Relaxed structures: In2BAs3

In In2BAs3, one In atom in 16 (site 4 of 4) was replaced by Fe, Ga or Cd. All runs used one cell of 48 atoms, in which the atoms and the lattice relaxed.

In2BAs3 (P3m1), relaxed in r2SCAN+rVV10:
{"group": "P3m1", "cell": {"a": 4.008, "c": 20.035}, "sites": [["As", "1a", 0, 0, 0.3528], ["As", "1a", 0, 0, 0.8008], ["As", "1b", "1/3", "2/3", 0.5356], ["As", "1b", "1/3", "2/3", 0.986], ["As", "1c", "2/3", "1/3", 0.1693], ["As", "1c", "2/3", "1/3", 0.6688], ["B", "1b", "1/3", "2/3", 0.6382], ["B", "1c", "2/3", "1/3", 0.7712], ["In", "1a", 0, 0, 0.4821], ["In", "1a", 0, 0, 0.9313], ["In", "1b", "1/3", "2/3", 0.1151], ["In", "1c", "2/3", "1/3", 0.2987]]}

Fe substituting for In (site 4 of 4) in In2BAs3 (P3m1), 1 in 16, spin-polarized, relaxed in r2SCAN:
{"group": "P3m1", "cell": {"a": 7.979, "c": 20.088}, "sites": [["As", "1a", 0, 0, 0.5359], ["As", "1a", 0, 0, 0.9992], ["As", "1b", "1/3", "2/3", 0.1696], ["As", "1b", "1/3", "2/3", 0.6695], ["As", "1c", "2/3", "1/3", 0.3504], ["As", "1c", "2/3", "1/3", 0.801], ["As", "3d", 0.0016, 0.5008, 0.9859], ["As", "3d", 0.1653, 0.3306, 0.8016], ["As", "3d", 0.1658, 0.3316, 0.3524], ["As", "3d", 0.3092, 0.1546, 0.1663], ["As", "3d", 0.3333, 0.1667, 0.669], ["As", "3d", 0.5002, 0.0005, 0.5357], ["B", "1a", 0, 0, 0.6382], ["B", "1b", "1/3", "2/3", 0.7721], ["B", "3d", 0.332, 0.166, 0.7712], ["B", "3d", 0.5005, 0.001, 0.6383], ["Fe", "1a", 0, 0, 0.1167], ["In", "1b", "1/3", "2/3", 0.2989], ["In", "1c", "2/3", "1/3", 0.4803], ["In", "1c", "2/3", "1/3", 0.9316], ["In", "3d", 0.1615, 0.323, 0.9327], ["In", "3d", 0.1666, 0.3331, 0.4815], ["In", "3d", 0.3325, 0.1663, 0.2958], ["In", "3d", 0.5016, 0.0032, 0.1151]]}

Fe substituting for In (site 4 of 4) in In2BAs3 (P3m1), 1 in 16, spin-polarized, relaxed in PBEsol:
{"group": "P3m1", "cell": {"a": 7.895, "c": 20.084}, "sites": [["As", "1a", 0, 0, 0.003], ["As", "1a", 0, 0, 0.5373], ["As", "1b", "1/3", "2/3", 0.1698], ["As", "1b", "1/3", "2/3", 0.6701], ["As", "1c", "2/3", "1/3", 0.3506], ["As", "1c", "2/3", "1/3", 0.8006], ["As", "3d", 0.0032, 0.5016, 0.9854], ["As", "3d", 0.1651, 0.3301, 0.801], ["As", "3d", 0.1651, 0.3303, 0.3527], ["As", "3d", 0.3021, 0.151, 0.165], ["As", "3d", 0.3333, 0.1667, 0.6694], ["As", "3d", 0.5003, 0.0005, 0.5371], ["B", "1a", 0, 0, 0.6393], ["B", "1b", "1/3", "2/3", 0.7729], ["B", "3d", 0.3321, 0.1661, 0.7716], ["B", "3d", 0.5005, 0.0009, 0.6394], ["Fe", "1a", 0, 0, 0.1173], ["In", "1b", "1/3", "2/3", 0.2986], ["In", "1c", "2/3", "1/3", 0.48], ["In", "1c", "2/3", "1/3", 0.931], ["In", "3d", 0.1591, 0.3183, 0.9319], ["In", "3d", 0.1665, 0.333, 0.4811], ["In", "3d", 0.3331, 0.1665, 0.2942], ["In", "3d", 0.5022, 0.0044, 0.1143]]}

Fe substituting for In (site 4 of 4) in In2BAs3 (P3m1), 1 in 16, spin-polarized, relaxed in r2SCAN+rVV10:
{"group": "P3m1", "cell": {"a": 7.934, "c": 20.053}, "sites": [["As", "1a", 0, 0, 0.5361], ["As", "1a", 0, 0, 0], ["As", "1b", "1/3", "2/3", 0.1696], ["As", "1b", "1/3", "2/3", 0.6696], ["As", "1c", "2/3", "1/3", 0.3509], ["As", "1c", "2/3", "1/3", 0.801], ["As", "3d", 0.0021, 0.5011, 0.9858], ["As", "3d", 0.1653, 0.3307, 0.8016], ["As", "3d", 0.1657, 0.3314, 0.3525], ["As", "3d", 0.3089, 0.1545, 0.1663], ["As", "3d", 0.3333, 0.1667, 0.669], ["As", "3d", 0.5002, 0.0003, 0.536], ["B", "1a", 0, 0, 0.6384], ["B", "1b", "1/3", "2/3", 0.7723], ["B", "3d", 0.3322, 0.1661, 0.7713], ["B", "3d", 0.5004, 0.0009, 0.6386], ["Fe", "1a", 0, 0, 0.117], ["In", "1b", "1/3", "2/3", 0.2985], ["In", "1c", "2/3", "1/3", 0.4803], ["In", "1c", "2/3", "1/3", 0.9315], ["In", "3d", 0.1608, 0.3217, 0.9325], ["In", "3d", 0.1666, 0.3331, 0.4811], ["In", "3d", 0.333, 0.1665, 0.2955], ["In", "3d", 0.5018, 0.0035, 0.1147]]}

Ga substituting for In (site 4 of 4) in In2BAs3 (P3m1), 1 in 16, relaxed in r2SCAN:
{"group": "P3m1", "cell": {"a": 8.029, "c": 20.003}, "sites": [["As", "1a", 0, 0, 0.5355], ["As", "1a", 0, 0, 0.9958], ["As", "1b", "1/3", "2/3", 0.1696], ["As", "1b", "1/3", "2/3", 0.6696], ["As", "1c", "2/3", "1/3", 0.3489], ["As", "1c", "2/3", "1/3", 0.8011], ["As", "3d", 0.0007, 0.5003, 0.9855], ["As", "3d", 0.1649, 0.3298, 0.8022], ["As", "3d", 0.166, 0.3319, 0.3521], ["As", "3d", 0.3202, 0.1601, 0.1655], ["As", "3d", 0.3333, 0.1667, 0.6692], ["As", "3d", 0.5005, 0.001, 0.5353], ["B", "1a", 0, 0, 0.6381], ["B", "1b", "1/3", "2/3", 0.7726], ["B", "3d", 0.3313, 0.1657, 0.7717], ["B", "3d", 0.5007, 0.0015, 0.6383], ["Ga", "1a", 0, 0, 0.1188], ["In", "1b", "1/3", "2/3", 0.2993], ["In", "1c", "2/3", "1/3", 0.4798], ["In", "1c", "2/3", "1/3", 0.9317], ["In", "3d", 0.0006, 0.5003, 0.1148], ["In", "3d", 0.1631, 0.3262, 0.9338], ["In", "3d", 0.1666, 0.3332, 0.482], ["In", "3d", 0.3308, 0.1654, 0.2961]]}

Ga substituting for In (site 4 of 4) in In2BAs3 (P3m1), 1 in 16, relaxed in PBEsol:
{"group": "P3m1", "cell": {"a": 7.972, "c": 19.962}, "sites": [["As", "1a", 0, 0, 0.5365], ["As", "1a", 0, 0, 0.9957], ["As", "1b", "1/3", "2/3", 0.1698], ["As", "1b", "1/3", "2/3", 0.6696], ["As", "1c", "2/3", "1/3", 0.3494], ["As", "1c", "2/3", "1/3", 0.8003], ["As", "3d", 0.0011, 0.5005, 0.985], ["As", "3d", 0.1649, 0.3298, 0.8014], ["As", "3d", 0.1658, 0.3317, 0.3526], ["As", "3d", 0.3207, 0.1603, 0.1656], ["As", "3d", 0.3334, 0.1667, 0.6692], ["As", "3d", 0.5006, 0.0011, 0.5362], ["B", "1a", 0, 0, 0.639], ["B", "1b", "1/3", "2/3", 0.7728], ["B", "3d", 0.3316, 0.1658, 0.7719], ["B", "3d", 0.5008, 0.0015, 0.6391], ["Ga", "1a", 0, 0, 0.1185], ["In", "1b", "1/3", "2/3", 0.2993], ["In", "1c", "2/3", "1/3", 0.48], ["In", "1c", "2/3", "1/3", 0.9309], ["In", "3d", 0.0008, 0.5004, 0.1142], ["In", "3d", 0.1627, 0.3255, 0.9328], ["In", "3d", 0.1666, 0.3332, 0.4822], ["In", "3d", 0.3309, 0.1655, 0.2959]]}

Ga substituting for In (site 4 of 4) in In2BAs3 (P3m1), 1 in 16, relaxed in r2SCAN+rVV10:
{"group": "P3m1", "cell": {"a": 7.988, "c": 19.954}, "sites": [["As", "1a", 0, 0, 0.5357], ["As", "1a", 0, 0, 0.9961], ["As", "1b", "1/3", "2/3", 0.1698], ["As", "1b", "1/3", "2/3", 0.6696], ["As", "1c", "2/3", "1/3", 0.3491], ["As", "1c", "2/3", "1/3", 0.801], ["As", "3d", 0.0009, 0.5004, 0.9854], ["As", "3d", 0.165, 0.3299, 0.8022], ["As", "3d", 0.1659, 0.3317, 0.3523], ["As", "3d", 0.3204, 0.1602, 0.1656], ["As", "3d", 0.3333, 0.1667, 0.6692], ["As", "3d", 0.5005, 0.0011, 0.5354], ["B", "1a", 0, 0, 0.6384], ["B", "1b", "1/3", "2/3", 0.7728], ["B", "3d", 0.3316, 0.1658, 0.7719], ["B", "3d", 0.5007, 0.0014, 0.6385], ["Ga", "1a", 0, 0, 0.1188], ["In", "1b", "1/3", "2/3", 0.2992], ["In", "1c", "2/3", "1/3", 0.4796], ["In", "1c", "2/3", "1/3", 0.9315], ["In", "3d", 0.0008, 0.5004, 0.1145], ["In", "3d", 0.1628, 0.3257, 0.9335], ["In", "3d", 0.1666, 0.3332, 0.4818], ["In", "3d", 0.3309, 0.1655, 0.2958]]}

Cd substituting for In (site 4 of 4) in In2BAs3 (P3m1), 1 in 16, spin-polarized, relaxed in r2SCAN:
{"group": "P3m1", "cell": {"a": 8.012, "c": 20.181}, "sites": [["As", "1a", 0, 0, 0.5363], ["As", "1a", 0, 0, 0.9817], ["As", "1b", "1/3", "2/3", 0.1697], ["As", "1b", "1/3", "2/3", 0.6684], ["As", "1c", "2/3", "1/3", 0.354], ["As", "1c", "2/3", "1/3", 0.8014], ["As", "3d", 0.0003, 0.5001, 0.536], ["As", "3d", 0.0006, 0.5003, 0.9877], ["As", "3d", 0.1663, 0.3326, 0.3532], ["As", "3d", 0.1682, 0.3363, 0.8003], ["As", "3d", 0.3235, 0.1617, 0.1703], ["As", "3d", 0.3335, 0.1667, 0.6689], ["B", "1a", 0, 0, 0.6384], ["B", "1b", "1/3", "2/3", 0.7699], ["B", "3d", 0.0008, 0.5004, 0.6379], ["B", "3d", 0.335, 0.1675, 0.7707], ["Cd", "1a", 0, 0, 0.1071], ["In", "1b", "1/3", "2/3", 0.2988], ["In", "1c", "2/3", "1/3", 0.4825], ["In", "1c", "2/3", "1/3", 0.9325], ["In", "3d", 0.1666, 0.3332, 0.4819], ["In", "3d", 0.1678, 0.3357, 0.9306], ["In", "3d", 0.3348, 0.1674, 0.2983], ["In", "3d", 0.5024, 0.0048, 0.1172]]}

Cd substituting for In (site 4 of 4) in In2BAs3 (P3m1), 1 in 16, spin-polarized, relaxed in PBEsol:
{"group": "P3m1", "cell": {"a": 7.947, "c": 20.162}, "sites": [["As", "1a", 0, 0, 0.5375], ["As", "1a", 0, 0, 0.98], ["As", "1b", "1/3", "2/3", 0.1696], ["As", "1b", "1/3", "2/3", 0.6684], ["As", "1c", "2/3", "1/3", 0.354], ["As", "1c", "2/3", "1/3", 0.8007], ["As", "3d", 0.0001, 0.5, 0.9881], ["As", "3d", 0.1664, 0.3327, 0.3538], ["As", "3d", 0.1682, 0.3364, 0.7994], ["As", "3d", 0.3184, 0.1592, 0.1701], ["As", "3d", 0.3335, 0.1667, 0.6693], ["As", "3d", 0.5, 0.0001, 0.5371], ["B", "1a", 0, 0, 0.6394], ["B", "1b", "1/3", "2/3", 0.7701], ["B", "3d", 0.0005, 0.5003, 0.6389], ["B", "3d", 0.3347, 0.1674, 0.7713], ["Cd", "1a", 0, 0, 0.1042], ["In", "1b", "1/3", "2/3", 0.2983], ["In", "1c", "2/3", "1/3", 0.4822], ["In", "1c", "2/3", "1/3", 0.9313], ["In", "3d", 0.1666, 0.3332, 0.4821], ["In", "3d", 0.169, 0.3379, 0.9294], ["In", "3d", 0.3342, 0.1671, 0.2978], ["In", "3d", 0.5033, 0.0067, 0.1174]]}

Cd substituting for In (site 4 of 4) in In2BAs3 (P3m1), 1 in 16, spin-polarized, relaxed in r2SCAN+rVV10:
{"group": "P3m1", "cell": {"a": 7.969, "c": 20.14}, "sites": [["As", "1a", 0, 0, 0.5365], ["As", "1a", 0, 0, 0.9809], ["As", "1b", "1/3", "2/3", 0.1698], ["As", "1b", "1/3", "2/3", 0.6682], ["As", "1c", "2/3", "1/3", 0.354], ["As", "1c", "2/3", "1/3", 0.8015], ["As", "3d", 0.0001, 0.5, 0.5362], ["As", "3d", 0.0005, 0.5002, 0.9881], ["As", "3d", 0.1663, 0.3326, 0.3534], ["As", "3d", 0.1682, 0.3365, 0.8002], ["As", "3d", 0.3217, 0.1609, 0.1703], ["As", "3d", 0.3337, 0.1668, 0.669], ["B", "1a", 0, 0, 0.6386], ["B", "1b", "1/3", "2/3", 0.7698], ["B", "3d", 0.0003, 0.5002, 0.6382], ["B", "3d", 0.3349, 0.1675, 0.7709], ["Cd", "1a", 0, 0, 0.1059], ["In", "1b", "1/3", "2/3", 0.2986], ["In", "1c", "2/3", "1/3", 0.4821], ["In", "1c", "2/3", "1/3", 0.9324], ["In", "3d", 0.1666, 0.3332, 0.4817], ["In", "3d", 0.1684, 0.3367, 0.9304], ["In", "3d", 0.3346, 0.1673, 0.298], ["In", "3d", 0.5027, 0.0055, 0.1174]]}
